Relaxed structures: Mg2Sb2O7

In Mg2Sb2O7, a fraction x of the Mg atoms was replaced by Zn. Every composition used one cell of 11 atoms with 2 of these sites, and the atoms and the lattice relaxed.

Mg2Sb2O7 (C2/m), relaxed in r2SCAN+D3(BJ)-ATM (our DFT code):
{"group": "C2/m", "cell": {"a": 6.417, "b": 9.064, "c": 5.185, "beta": 100.06}, "sites": [["Mg", "4g", 0, 0.3036, 0], ["O", "2c", 0, 0, 0.5], ["O", "4i", 0.0671, 0.5, 0.2728], ["O", "8j", 0.234, 0.178, 0.197], ["Sb", "4i", 0.2403, 0.5, 0.6201]]}

Mg2Sb2O7 (C2/m), relaxed in r2SCAN-L (VASP):
{"group": "C2/m", "cell": {"a": 6.439, "b": 9.101, "c": 5.192, "beta": 100.14}, "sites": [["Mg", "4g", 0, 0.3036, 0], ["O", "2c", 0, 0, 0.5], ["O", "4i", 0.0666, 0.5, 0.2709], ["O", "8j", 0.235, 0.1789, 0.1955], ["Sb", "4i", 0.2402, 0.5, 0.6212]]}

Mg2Sb2O7 (C2/m), relaxed in LDA (SIESTA):
{"group": "C2/m", "cell": {"a": 6.549, "b": 8.95, "c": 5.139, "beta": 100.11}, "sites": [["Mg", "4g", 0, 0.3032, 0], ["O", "2c", 0, 0, 0.5], ["O", "4i", 0.0639, 0.5, 0.2625], ["O", "8j", 0.2405, 0.1846, 0.2016], ["Sb", "4i", 0.2396, 0.5, 0.6162]]}

MgZnSb2O7 (C2), relaxed in PBEsol (our DFT code):
{"group": "C2", "cell": {"a": 6.341, "b": 9.334, "c": 5.22, "beta": 97.32}, "sites": [["Mg", "2a", 0, 0.7055, 0], ["O", "2b", 0, 0.9707, 0.5], ["O", "4c", 0.0753, 0.5114, 0.277], ["O", "4c", 0.232, 0.1772, 0.1994], ["O", "4c", 0.2443, 0.8278, 0.185], ["Sb", "4c", 0.2344, 0.501, 0.6243], ["Zn", "2a", 0, 0.289, 0]]}

MgZnSb2O7 (C2), relaxed in r2SCAN+D3(BJ)-ATM (our DFT code):
{"group": "C2", "cell": {"a": 6.373, "b": 9.142, "c": 5.197, "beta": 98.36}, "sites": [["Mg", "2a", 0, 0.7005, 0], ["O", "2b", 0, 0.9898, 0.5], ["O", "4c", 0.0711, 0.5065, 0.2756], ["O", "4c", 0.2353, 0.1787, 0.2009], ["O", "4c", 0.2387, 0.8239, 0.1937], ["Sb", "4c", 0.2362, 0.5002, 0.6208], ["Zn", "2a", 0, 0.2913, 0]]}

MgZnSb2O7 (C2), relaxed in r2SCAN-L (VASP):
{"group": "C2", "cell": {"a": 6.424, "b": 9.128, "c": 5.214, "beta": 98.99}, "sites": [["Mg", "2a", 0, 0.6954, 0], ["O", "2b", 0, 0.0182, 0.5], ["O", "4c", 0.0684, 0.5012, 0.2734], ["O", "4c", 0.231, 0.8199, 0.2011], ["O", "4c", 0.2418, 0.1782, 0.1943], ["Sb", "4c", 0.2377, 0.4994, 0.6202], ["Zn", "2a", 0, 0.2888, 0]]}

MgZnSb2O7 (C2), relaxed in LDA (SIESTA):
{"group": "C2", "cell": {"a": 6.469, "b": 8.959, "c": 5.136, "beta": 98.7}, "sites": [["Mg", "2a", 0, 0.7047, 0], ["O", "2b", 0, 0.9488, 0.5], ["O", "4c", 0.0668, 0.5107, 0.2629], ["O", "4c", 0.2318, 0.1895, 0.2127], ["O", "4c", 0.2496, 0.8194, 0.1939], ["Sb", "4c", 0.2396, 0.5023, 0.6142], ["Zn", "2a", 0, 0.3026, 0]]}

Zn2Sb2O7 (C2/m), relaxed in r2SCAN+D3(BJ)-ATM (our DFT code):
{"group": "C2/m", "cell": {"a": 6.256, "b": 9.418, "c": 5.24, "beta": 94.52}, "sites": [["O", "2c", 0, 0, 0.5], ["O", "4i", 0.0847, 0.5, 0.2831], ["O", "8j", 0.2426, 0.1734, 0.1927], ["Sb", "4i", 0.2266, 0.5, 0.6271], ["Zn", "4g", 0, 0.2763, 0]]}

Zn2Sb2O7 (C2/m), relaxed in r2SCAN-L (VASP):
{"group": "C2/m", "cell": {"a": 6.28, "b": 9.55, "c": 5.267, "beta": 93.7}, "sites": [["O", "2c", 0, 0, 0.5], ["O", "4i", 0.0879, 0.5, 0.2837], ["O", "8j", 0.2444, 0.1726, 0.1912], ["Sb", "4i", 0.2244, 0.5, 0.6286], ["Zn", "4g", 0, 0.2712, 0]]}
